Monoclinic CsCuMnF6 from first principles

The starting structure is Materials Project mp-1228881.

VASP relaxed the atoms and the lattice in PBE+U, with PBE PAW potentials (F, Mn_pv, Cu, Cs_sv), a 520 eV cutoff, Gaussian smearing of 0.05 eV, U = 3.9 eV on Mn d and 4×4×4 k-points along the computed cell's own vectors. r2SCAN was run once at that geometry, with no U, from the same starting spins. The spins are collinear and spin–orbit coupling is left out, so no moment has an orbital part. An atom's moment is the part within a sphere round it, so the atoms' moments needn't add up to the cell's. In a test, such moments on V to Ni lay typically 0.2 to 0.4 μB from measured ordered moments. In a test, a search of spin orders like the one below ended with antiparallel spins for three in four known antiferromagnets, and with parallel ones for seven in eight ferromagnets.

Computing times, on virtual CPUs of a shared Intel Xeon server
Method | k-points | Work | Runs | Total CPU time
PBE+U (VASP) | 4×4×4 | 1 cell of 18 atoms, relaxed | 18 | 20 h
r2SCAN (VASP) | 4×4×4 | 1 cell of 18 atoms, fixed geometry | 1 | 3 h
A total includes any relaxation, mostly from another method's geometry, and further runs for band edges, spin states, other properties or references, whose cells and meshes can differ.

A machine-learned potential finds that the relaxed structure, once disturbed, distorts and gains about 10 meV per atom or more. The PBE+U formation energy is against the pure elements, each relaxed by the same method but with no U on Mn. It includes the fitted corrections of Wang et al. (2021) that the Materials Project uses: −0.462 eV for each F and −1.668 eV for each Mn. In a test on known compounds, such values lay typically 0.05 eV per atom from measured enthalpies, and over 0.18 in one case of ten. It doesn't show whether the crystal is stable against other compounds.

The crystal is monoclinic (C2/c). Its 18-atom cell in POSCAR format:
CsCuMnF6
1.0
-3.5302 3.7799 5.395
3.5302 -3.7799 5.395
3.6574 3.8958 -5.395
F Mn Cu Cs
12 2 2 2
Direct
0.8134 0.0634 0.75
0.4325 0.6825 0.75
0.8614 0.6974 0.7575
0.44 0.1039 0.7425
0.8021 0.0412 0.1219
0.4193 0.6802 0.3781
0.1866 0.9366 0.25
0.5675 0.3175 0.25
0.1386 0.3026 0.2425
0.56 0.8961 0.2575
0.1979 0.9588 0.8781
0.5807 0.3199 0.6219
0.5 0 0.5
0 0 0
0.5 0 0
0.5 0.5 0.5
0.8697 0.6197 0.25
0.1303 0.3803 0.75

Spin moments in μB, in the same order of atoms:
PBE+U: 0.00 0.00 0.01 −0.01 0.03 −0.03 0.00 0.00 0.01 −0.01 0.03 −0.03 3.82 −3.82 0.64 −0.64 0.00 0.00
r2SCAN: 0.00 0.00 0.00 0.00 0.02 −0.02 0.00 0.00 0.00 0.00 0.02 −0.02 3.71 −3.71 0.72 −0.72 0.00 0.00

Property | Method and value
Net spin moment of the 18-atom cell | PBE+U gives 0.00 μB, r2SCAN gives 0.00 μB
Formation energy | PBE+U gives −2.593 eV/atom
Volume | PBE+U gives 16.53 Å³ per atom

In PBE+U the state given has antiparallel spins that cancel, and a gap at the computed k-points. Its spins started with sizes of 5 μB on Mn and 1 μB on Cu. The crystal was first relaxed from a start with parallel spins, and two other patterns of signs were then tried at that geometry. The lower lay 20 meV per atom of Cu or Mn below the first state, so it was relaxed in its turn and is the one given. The first had parallel spins, with a net moment of 9.61 μB for this cell. An order that wasn't tried may lie lower. The relaxation kept the symmetry of the atoms and their starting spins. Any distortions of under 0.02 Å were then averaged out. The crystal started in the space group Imma and ended in C2/c. That change may belong to this one state at 0 K, and need not be seen in a sample.